Relaxed structures: BaIn4Ge2

Films of BaIn4Ge2 with (001) faces were cut to different thicknesses. Each has the bulk's composition, and bare surfaces. Indices refer to the conventional cell of the ordered crystal (P42/mnm). The in-plane lattice was held at the bulk's, and all atoms relaxed.

BaIn4Ge2 (P42/mnm), relaxed in PBEsol:
{"group": "P4_2/mnm", "cell": {"a": 9.002, "c": 4.532}, "sites": [["Ba", "2a", 0, 0, 0], ["Ge", "4f", 0.2169, 0.7831, 0.5], ["In", "8i", 0.0808, 0.3352, 0.5]]}

The (001) surface of BaIn4Ge2 (P42/mnm), 4.5 Å film, relaxed in r2SCAN:
14
Lattice="9.0946 0 0 0 9.0946 0 0 0 15.2344" pbc="T T F"
In 3.032 0.081 6.3
In 0.081 3.032 6.3
In 9.014 6.063 6.3
In 6.063 9.014 6.3
Ba 4.547 4.547 6.444
Ge 6.853 2.242 7.503
Ge 2.242 6.853 7.503
Ge 2.305 2.305 7.732
Ge 6.789 6.789 7.732
Ba 0 0 8.791
In 4.628 1.516 8.935
In 7.579 4.467 8.935
In 1.516 4.628 8.935
In 4.467 7.579 8.935

The (001) surface of BaIn4Ge2 (P42/mnm), 4.5 Å film, relaxed in PBEsol:
14
Lattice="9.0021 0 0 0 9.0021 0 0 0 15.2344" pbc="T T F"
In 3.001 0.047 6.292
In 0.047 3.001 6.292
In 8.955 6.001 6.292
In 6.001 8.955 6.292
Ba 4.501 4.501 6.498
Ge 6.769 2.234 7.551
Ge 2.234 6.769 7.551
Ge 2.267 2.267 7.683
Ge 6.735 6.735 7.683
Ba 0 0 8.737
In 4.548 1.5 8.943
In 1.5 4.548 8.943
In 7.502 4.454 8.943
In 4.454 7.502 8.943

The (001) surface of BaIn4Ge2 (P42/mnm), 6.7 Å film, relaxed in r2SCAN:
21
Lattice="9.0946 0 0 0 9.0946 0 0 0 17.4689" pbc="T T F"
In 3.073 0.548 6.439
In 0.548 3.073 6.439
Ba 4.547 4.547 6.449
In 8.547 6.022 6.439
In 6.022 8.547 6.439
Ge 6.976 2.119 6.509
Ge 2.119 6.976 6.509
Ba 0 0 8.734
In 5.245 1.529 8.734
Ge 2.548 2.548 8.734
In 7.566 3.85 8.734
In 1.529 5.245 8.734
Ge 6.547 6.547 8.734
In 3.85 7.566 8.734
In 3.073 0.548 11.03
Ge 6.976 2.119 10.96
In 0.548 3.073 11.03
Ba 4.547 4.547 11.02
In 8.547 6.022 11.03
Ge 2.119 6.976 10.96
In 6.022 8.547 11.03

The (001) surface of BaIn4Ge2 (P42/mnm), 6.7 Å film, relaxed in PBEsol:
21
Lattice="9.0021 0 0 0 9.0021 0 0 0 17.4689" pbc="T T F"
In 3.04 0.593 6.47
Ge 6.915 2.087 6.474
In 0.593 3.04 6.47
Ba 4.501 4.501 6.52
In 8.409 5.962 6.47
Ge 2.087 6.915 6.474
In 5.962 8.409 6.47
Ba 0 0 8.734
In 5.238 1.497 8.734
Ge 2.541 2.541 8.734
In 7.505 3.764 8.734
In 1.497 5.238 8.734
Ge 6.461 6.461 8.734
In 3.764 7.505 8.734
Ba 4.501 4.501 10.949
In 3.04 0.593 10.999
Ge 6.915 2.087 10.995
In 0.593 3.04 10.999
In 8.409 5.962 10.999
Ge 2.087 6.915 10.995
In 5.962 8.409 10.999

The (001) surface of BaIn4Ge2 (P42/mnm), 8.9 Å film, relaxed in r2SCAN:
28
Lattice="9.0946 0 0 0 9.0946 0 0 0 19.7033" pbc="T T F"
In 3.042 0.566 6.324
In 0.566 3.042 6.324
In 8.529 6.053 6.324
In 6.053 8.529 6.324
Ba 4.547 4.547 6.436
Ge 7.02 2.074 6.543
Ge 2.074 7.02 6.543
Ba 0 0 8.645
Ge 2.555 2.555 8.646
Ge 6.54 6.54 8.646
In 5.259 1.495 8.715
In 7.599 3.836 8.715
In 1.495 5.259 8.715
In 3.836 7.599 8.715
In 3.052 0.712 10.988
In 0.712 3.052 10.988
In 8.383 6.043 10.988
In 6.043 8.383 10.988
Ge 7.102 1.993 11.057
Ba 4.547 4.547 11.059
Ge 1.993 7.102 11.057
Ge 2.473 2.473 13.16
Ge 6.622 6.622 13.16
Ba 0 0 13.267
In 5.113 1.505 13.38
In 7.589 3.982 13.38
In 1.505 5.113 13.38
In 3.982 7.589 13.38

The (001) surface of BaIn4Ge2 (P42/mnm), 8.9 Å film, relaxed in PBEsol:
28
Lattice="9.0021 0 0 0 9.0021 0 0 0 19.7033" pbc="T T F"
In 3.021 0.606 6.367
In 0.606 3.021 6.367
In 8.396 5.981 6.367
In 5.981 8.396 6.367
Ge 6.96 2.043 6.514
Ba 4.501 4.501 6.521
Ge 2.043 6.96 6.514
Ba 0 0 8.656
In 5.24 1.47 8.724
Ge 2.545 2.545 8.659
In 7.532 3.763 8.724
In 1.47 5.24 8.724
Ge 6.457 6.457 8.659
In 3.763 7.532 8.724
In 3.031 0.739 10.979
Ge 7.046 1.956 11.045
In 0.739 3.031 10.979
Ba 4.501 4.501 11.048
In 8.264 5.971 10.979
Ge 1.956 7.046 11.045
In 5.971 8.264 10.979
Ba 0 0 13.183
Ge 2.458 2.458 13.189
Ge 6.544 6.544 13.189
In 5.107 1.48 13.336
In 7.522 3.895 13.336
In 1.48 5.107 13.336
In 3.895 7.522 13.336

The (001) surface of BaIn4Ge2 (P42/mnm), 11.2 Å film, relaxed in r2SCAN:
35
Lattice="9.0946 0 0 0 9.0946 0 0 0 21.9377" pbc="T T F"
In 3.042 0.573 6.296
In 0.573 3.042 6.296
In 8.521 6.053 6.296
In 6.053 8.521 6.296
Ba 4.547 4.547 6.393
Ge 7.007 2.088 6.493
Ge 2.088 7.007 6.493
Ba 0 0 8.618
In 5.228 1.489 8.648
Ge 2.539 2.539 8.619
In 7.606 3.866 8.648
In 1.489 5.228 8.648
Ge 6.555 6.555 8.619
In 3.866 7.606 8.648
In 3.054 0.731 10.969
Ge 7.065 2.03 10.969
In 0.731 3.054 10.969
Ba 4.547 4.547 10.969
In 8.364 6.04 10.969
Ge 2.03 7.065 10.969
In 6.04 8.364 10.969
Ba 0 0 13.32
In 5.228 1.489 13.29
Ge 2.539 2.539 13.319
In 7.606 3.866 13.29
In 1.489 5.228 13.29
Ge 6.555 6.555 13.319
In 3.866 7.606 13.29
Ge 7.007 2.088 15.445
Ge 2.088 7.007 15.445
Ba 4.547 4.547 15.544
In 3.042 0.573 15.641
In 0.573 3.042 15.641
In 8.521 6.053 15.641
In 6.053 8.521 15.641

The (001) surface of BaIn4Ge2 (P42/mnm), 11.2 Å film, relaxed in PBEsol:
35
Lattice="9.0021 0 0 0 9.0021 0 0 0 21.9377" pbc="T T F"
In 3.018 0.61 6.358
In 0.61 3.018 6.358
In 8.392 5.984 6.358
In 5.984 8.392 6.358
Ge 6.938 2.064 6.475
Ba 4.501 4.501 6.489
Ge 2.064 6.938 6.475
Ba 0 0 8.644
Ge 2.529 2.529 8.647
Ge 6.474 6.474 8.647
In 5.212 1.471 8.674
In 7.532 3.79 8.674
In 1.471 5.212 8.674
In 3.79 7.532 8.674
In 3.034 0.747 10.969
Ge 7.02 1.982 10.969
In 0.747 3.034 10.969
Ba 4.501 4.501 10.969
In 8.255 5.968 10.969
Ge 1.982 7.02 10.969
In 5.968 8.255 10.969
Ba 0 0 13.293
In 5.212 1.471 13.264
Ge 2.529 2.529 13.29
In 7.532 3.79 13.264
In 1.471 5.212 13.264
Ge 6.474 6.474 13.29
In 3.79 7.532 13.264
Ba 4.501 4.501 15.449
Ge 6.938 2.064 15.463
Ge 2.064 6.938 15.463
In 3.018 0.61 15.579
In 0.61 3.018 15.579
In 8.392 5.984 15.579
In 5.984 8.392 15.579
